Crystal record: Sr4NiCo3 (Pmm2)

Sr4NiCo3 was derived from Ca4NiCu3 (Pmm2) by replacing Cu by Co, then replacing Ca by Sr.

How was it computed?
PBEsol: plane-wave DFT (VASP), gave the structure
MACE-MPA-0: machine-learned potential, relaxed for itself
r2SCAN: meta-GGA DFT (VASP), at the PBEsol geometry

Computing times, on virtual CPUs of a shared Intel Xeon server
Method | k-points | One run
PBEsol (VASP) | 9×9×4 | not given
r2SCAN (VASP) | 9×9×4 | not given
MACE-MPA-0 | n/a | under 1 s on 1 CPU
PBEsol+DMFT (w2dynamics) | 8×8×4 | 15 min on 16 CPUs
One run is the wall time to compute the 8-atom cell from scratch, at fixed geometry with those k-points, plus any analysis of its bands, orbitals and charges, which differs between methods. DMFT's k-points and times are for primitive cells, which can have fewer atoms, and one run covers its bands and all the iterations of its loop.

The density of states is a broadened average over interpolated bands, and can be 20% or more from the value at the Fermi level itself. The spins were started parallel, and another order may lie lower.

What does the calculation predict?
Property | PBEsol | MACE-MPA-0 | r2SCAN
Formation energy (eV/atom) | 0.248 | 0.202 | n/a
Spin moment per atom (μB) | 0.30 | n/a | 0.49
Volume per atom (Å³) | 24.62 | 26.80 | n/a
Bulk modulus (GPa) | n/a | 31 | n/a
Density of states within 0.4 eV of E_F (states/eV per atom) | 1.08 | n/a | 0.68

It has no band gap in PBEsol, and the states at the Fermi level are mainly Co d. Dynamical mean-field theory (PBEsol+DMFT in w2dynamics; U = 7.3 eV and J = 0.88 eV on Co d; U = 8.5 eV and J = 0.93 eV on Ni d) describes the paramagnet at 600 K. Such results depend on U and J. The paramagnet is a Fermi liquid. It has a mass enhancement of 2.5 and unscreened d moments of up to 0.8 μB.

What is known of its stability?
At 0 K, MACE-MPA-0 finds no imaginary vibration in a supercell of 64 atoms. In PBEsol it is unstable against its elements.

Where are the atoms?
{"space_group": "Pmm2 (No. 25)", "abc_angstrom": [4.044, 4.525, 10.763], "angles": [90, 90, 90], "sites": [["Sr", "1a", 0, 0, 0.9927], ["Sr", "1c", 0.5, 0, 0.7094], ["Sr", "1b", 0, 0.5, 0.4944], ["Sr", "1d", 0.5, 0.5, 0.208], ["Ni", "1a", 0, 0, 0.3092], ["Co", "1c", 0.5, 0, 0.3887], ["Co", "1b", 0, 0.5, 0.8116], ["Co", "1d", 0.5, 0.5, 0.8913]]}